Crystal record: HfMo3S8 (P-6m2)

HfMo3S8 was built from TiMo3S8 (P-6m2; itself made from MoS2 by substitution) by replacing Ti by Hf.

How was it computed?
PBE+D3(BJ): plane-wave DFT (VASP), gave the structure

Computing times, on virtual CPUs of a shared server
Method | k-points | One run
PBE+D3(BJ) (VASP) | 12×12×2 | not given
TPSS (Quantum ESPRESSO) | 12×12×2 | 5.5 min on 12 CPUs
One run is the wall time to compute the 12-atom cell from scratch, at fixed geometry with those k-points, plus any analysis of its bands, orbitals and charges, which differs between methods.

The density of states is a broadened average over interpolated bands, and can be 20% or more from the value at the Fermi level itself. The formation energy's elemental references include the S8 molecule.

Where are the atoms?
The crystal is hexagonal (P-6m2). Its primitive cell in extended XYZ format, in Å:
12
Lattice="-1.6174 2.8014 0 -1.6174 -2.8014 0 0 0 24.074" pbc="T T T"
S -1.617 0.934 22.434
S 0 0 19.54
S -1.617 0.934 1.64
S 0 0 16.468
S -1.617 0.934 10.501
S 0 0 7.606
S -1.617 0.934 13.573
S 0 0 4.534
Hf 0 0 0
Mo -1.617 0.934 18.003
Mo -1.617 0.934 6.071
Mo 0 0 12.037

What does the calculation predict?
Method | Formation energy (eV/atom) | Volume per atom (Å³) | Density of states within 0.4 eV of E_F (states/eV per atom)
PBE+D3(BJ) | −1.065 | 18.18 | 0.11

It has no band gap in PBE+D3(BJ), and the states at the Fermi level are mainly Mo d, Hf d and S p. The tight-binding model GFN1-xTB disagrees on the band gap, giving 0.62 eV.